Trigonal InGa5AlP7 from first principles

This crystal was built from InGa5AlSb7 (R3m; itself made from GaSb by substitution) by replacing Sb by P.

Method
Structure relaxed by r2SCAN in our DFT code. Also run on that structure: the hybrid HSE06 (our DFT code).

Computing times, on virtual CPUs of a shared AMD EPYC server
Method | k-points | One run
r2SCAN (our DFT code) | 7×7×7 | 85 s on 2 CPUs
MS-B86bl (VASP) | 7×7×7 | not given
r2SCAN+D3(BJ) (our DFT code) | 7×7×7 | 91 s on 1 CPU
HSE06 (our DFT code) | 4×4×4 | 1.8 min on 2 CPUs
One run is the wall time to compute the 14-atom cell from scratch, at fixed geometry with those k-points, plus any analysis of its bands, orbitals and charges, which differs between methods.

The formation energy's elemental references include orthorhombic P. For the thermal conductivity, force constants were fitted to randomly displaced supercells, with k-meshes of their own, for the phonons' Boltzmann equation with three-phonon, four-phonon and isotope scattering. The crystal is perfect, ordered and at its 0 K volume, and conduction and scattering by electrons are left out. With r2SCAN or PBEsol, half of about 90 measured crystals came within a fifth and nine in ten within a factor of 2, not counting the softest and most anharmonic, for which no value is given. A random alloy can conduct several times less than an ordered one, and tens of times less if its masses differ widely. A learned potential lacks long-range dipole forces, and is typically 10 to 25% from DFT.

Structure
The crystal is trigonal (R3m). Its primitive cell in POSCAR format:
InGa5AlP7
1.0
3.9004 0 0
-1.9502 -3.3779 0
0 2.2519 -22.3621
Al Ga In P
1 5 1 7
Direct
0.5737 0.1474 0.7211
0.0005 0.001 0.0015
0.7138 0.4277 0.1415
0.4272 0.8544 0.2816
0.1405 0.2811 0.4216
0.2871 0.5742 0.8614
0.8567 0.7133 0.57
0.6787 0.3573 0.036
0.392 0.784 0.176
0.1053 0.2107 0.316
0.8187 0.6374 0.4562
0.5386 0.0772 0.6159
0.2518 0.5036 0.7555
0.9653 0.9306 0.8959

Properties
Band gap (eV): r2SCAN gives 1.61, HSE06 gives 2.00
Formation energy (eV/atom): r2SCAN gives −0.517
Volume per atom (Å³): r2SCAN gives 21.04
Mean lattice thermal conductivity at 300 K (W/(m K)): r2SCAN gives 39.4

In r2SCAN the valence edge is mainly P p. Local-orbital LDA in the program CP2K disagrees on the band gap, giving 1.06 eV.

Stability
At 0 K, r2SCAN finds no imaginary vibration at the zone centre.